Relaxed structures: Y2Sc3AlN6

Films of Y2Sc3AlN6 with (010) faces were cut to different thicknesses. Each has the bulk's composition, and bare surfaces. Indices refer to the conventional cell of the ordered crystal (C2/m). The in-plane lattice was held at the bulk's, and all atoms relaxed.

The (010) surface of Y2Sc3AlN6 (C2/m), 4.9 Å film, relaxed in PBE:
12
Lattice="5.6467 0 0 -1.9813 5.3158 0 0 0 16.2446" pbc="T T F"
Y 1.833 2.658 6.489
Sc 0 0 6.694
N 3.91 1.32 6.68
N -0.244 3.996 6.68
Sc 2.823 0 8.122
N 0.967 1.339 8.122
Al -0.991 2.658 8.122
N 2.698 3.977 8.122
Sc 0 0 9.551
N 3.91 1.32 9.565
N -0.244 3.996 9.565
Y 1.833 2.658 9.756

The (010) surface of Y2Sc3AlN6 (C2/m), 9.7 Å film, relaxed in PBE:
24
Lattice="5.6467 0 0 -1.9813 5.3158 0 0 0 21.0975" pbc="T T F"
Y 1.833 2.658 6.47
Sc 0 0 6.745
N 3.856 1.332 6.723
N -0.191 3.984 6.723
Al -0.991 2.658 7.932
Sc 2.823 0 8.015
N 0.928 1.323 8.004
N 2.737 3.993 8.004
N 3.827 1.343 9.742
Y 1.833 2.658 9.74
N -0.161 3.972 9.742
Sc 0 0 9.858
Sc -0.991 2.658 11.239
Y 2.823 0 11.358
N 0.829 1.314 11.356
N 2.836 4.001 11.356
N 3.728 1.335 13.094
Sc 1.833 2.658 13.083
N -0.062 3.981 13.094
Al 0 0 13.165
N 0.8 1.326 14.375
Sc -0.991 2.658 14.352
N 2.865 3.99 14.375
Y 2.823 0 14.628

The (010) surface of Y2Sc3AlN6 (C2/m), 14.6 Å film, relaxed in PBE:
36
Lattice="5.6467 0 0 -1.9813 5.3158 0 0 0 25.9504" pbc="T T F"
Y 1.833 2.658 6.479
N 3.866 1.333 6.727
N -0.201 3.983 6.727
Sc 0 0 6.751
Sc 2.823 0 8.018
N 0.933 1.321 8.032
Al -0.991 2.658 7.997
N 2.733 3.995 8.032
N 3.841 1.355 9.707
Y 1.833 2.658 9.736
N -0.176 3.961 9.707
Sc 0 0 9.826
Y 2.823 0 11.346
N 0.832 1.284 11.433
Sc -0.991 2.658 11.369
N 2.833 4.032 11.433
Al 0 0 12.975
N 3.748 1.409 12.975
Sc 1.833 2.658 12.975
N -0.083 3.907 12.975
N 0.832 1.284 14.517
N 2.833 4.032 14.517
Y 2.823 0 14.605
Sc -0.991 2.658 14.581
Sc 0 0 16.124
N 3.841 1.355 16.243
Y 1.833 2.658 16.215
N -0.176 3.961 16.243
Sc 2.823 0 17.932
N 0.933 1.321 17.918
N 2.733 3.995 17.918
Al -0.991 2.658 17.953
Sc 0 0 19.2
N 3.866 1.333 19.223
N -0.201 3.983 19.223
Y 1.833 2.658 19.471
